Relaxed structures: Cu3Al

The amount of Pd in Cu3Al was varied, by putting it in place of one Al atom in cells of 32 and 16 atoms. In each cell the atoms and the lattice relaxed.

Cu3Al (Fm-3m), relaxed in TM (VASP):
{"group": "Fm-3m", "cell": {"a": 5.75}, "sites": [["Al", "4b", 0, 0, 0.5], ["Cu", "4a", 0, 0, 0], ["Cu", "8c", 0.25, 0.25, 0.25]]}

Cu3Al (Fm-3m), relaxed in SCAN (GPAW):
{"group": "Fm-3m", "cell": {"a": 5.754}, "sites": [["Al", "4b", 0, 0, 0.5], ["Cu", "4a", 0, 0, 0], ["Cu", "8c", 0.25, 0.25, 0.25]]}

Cu3Al (Fm-3m), relaxed in optB88-vdW (SIESTA):
{"group": "Fm-3m", "cell": {"a": 5.868}, "sites": [["Al", "4b", 0, 0, 0.5], ["Cu", "4a", 0, 0, 0], ["Cu", "8c", 0.25, 0.25, 0.25]]}

Pd substituting for Al in Cu3Al (Fm-3m), 12.5% Pd, relaxed in r2SCAN (our DFT code):
{"group": "Fm-3m", "cell": {"a": 11.579}, "sites": [["Al", "4a", 0, 0, 0], ["Al", "24d", 0, 0.25, 0.25], ["Cu", "8c", 0.25, 0.25, 0.25], ["Cu", "24e", 0, 0, 0.2504], ["Cu", "32f", 0.1249, 0.1249, 0.1249], ["Cu", "32f", 0.1269, 0.1269, 0.3731], ["Pd", "4b", 0, 0, 0.5]]}

Pd substituting for Al in Cu3Al (Fm-3m), 12.5% Pd, relaxed in PBEsol (our DFT code):
{"group": "Fm-3m", "cell": {"a": 11.547}, "sites": [["Al", "4a", 0, 0, 0], ["Al", "24d", 0, 0.25, 0.25], ["Cu", "8c", 0.25, 0.25, 0.25], ["Cu", "24e", 0, 0, 0.2509], ["Cu", "32f", 0.1249, 0.1249, 0.1249], ["Cu", "32f", 0.1268, 0.1268, 0.3732], ["Pd", "4b", 0, 0, 0.5]]}

Pd substituting for Al in Cu3Al (Fm-3m), 12.5% Pd, relaxed in HSE06 (our DFT code):
{"group": "Fm-3m", "cell": {"a": 11.706}, "sites": [["Al", "4a", 0, 0, 0], ["Al", "24d", 0, 0.25, 0.25], ["Cu", "8c", 0.25, 0.25, 0.25], ["Cu", "24e", 0, 0, 0.2504], ["Cu", "32f", 0.1248, 0.1248, 0.1248], ["Cu", "32f", 0.1268, 0.1268, 0.3732], ["Pd", "4b", 0, 0, 0.5]]}

Pd substituting for Al in Cu3Al (Fm-3m), 12.5% Pd, relaxed in optB88-vdW (SIESTA):
{"group": "Fm-3m", "cell": {"a": 11.746}, "sites": [["Al", "4a", 0, 0, 0], ["Al", "24d", 0, 0.25, 0.25], ["Cu", "8c", 0.25, 0.25, 0.25], ["Cu", "24e", 0, 0, 0.2504], ["Cu", "32f", 0.125, 0.125, 0.125], ["Cu", "32f", 0.1264, 0.1264, 0.3736], ["Pd", "4b", 0, 0, 0.5]]}

Pd substituting for Al in Cu3Al (Fm-3m), 25% Pd, relaxed in r2SCAN (our DFT code):
{"group": "Pm-3m", "cell": {"a": 5.798}, "sites": [["Al", "3d", 0, 0, 0.5], ["Cu", "1a", 0, 0, 0], ["Cu", "3c", 0, 0.5, 0.5], ["Cu", "8g", 0.246, 0.246, 0.246], ["Pd", "1b", 0.5, 0.5, 0.5]]}

Pd substituting for Al in Cu3Al (Fm-3m), 25% Pd, relaxed in PBEsol (our DFT code):
{"group": "Pm-3m", "cell": {"a": 5.78}, "sites": [["Al", "3d", 0, 0, 0.5], ["Cu", "1a", 0, 0, 0], ["Cu", "3c", 0, 0.5, 0.5], ["Cu", "8g", 0.2463, 0.2463, 0.2463], ["Pd", "1b", 0.5, 0.5, 0.5]]}

Pd substituting for Al in Cu3Al (Fm-3m), 25% Pd, relaxed in TM (VASP):
{"group": "Pm-3m", "cell": {"a": 5.77}, "sites": [["Al", "3d", 0, 0, 0.5], ["Cu", "1a", 0, 0, 0], ["Cu", "3c", 0, 0.5, 0.5], ["Cu", "8g", 0.2455, 0.2455, 0.2455], ["Pd", "1b", 0.5, 0.5, 0.5]]}

Pd substituting for Al in Cu3Al (Fm-3m), 25% Pd, relaxed in SCAN (GPAW):
{"group": "Pm-3m", "cell": {"a": 5.774}, "sites": [["Al", "3d", 0, 0, 0.5], ["Cu", "1a", 0, 0, 0], ["Cu", "3c", 0, 0.5, 0.5], ["Cu", "8g", 0.2458, 0.2458, 0.2458], ["Pd", "1b", 0.5, 0.5, 0.5]]}

Pd substituting for Al in Cu3Al (Fm-3m), 25% Pd, relaxed in HSE06 (our DFT code):
{"group": "Pm-3m", "cell": {"a": 5.862}, "sites": [["Al", "3d", 0, 0, 0.5], ["Cu", "1a", 0, 0, 0], ["Cu", "3c", 0, 0.5, 0.5], ["Cu", "8g", 0.246, 0.246, 0.246], ["Pd", "1b", 0.5, 0.5, 0.5]]}

Pd substituting for Al in Cu3Al (Fm-3m), 25% Pd, relaxed in optB88-vdW (SIESTA):
{"group": "Pm-3m", "cell": {"a": 5.879}, "sites": [["Al", "3d", 0, 0, 0.5], ["Cu", "1a", 0, 0, 0], ["Cu", "3c", 0, 0.5, 0.5], ["Cu", "8g", 0.2466, 0.2466, 0.2466], ["Pd", "1b", 0.5, 0.5, 0.5]]}
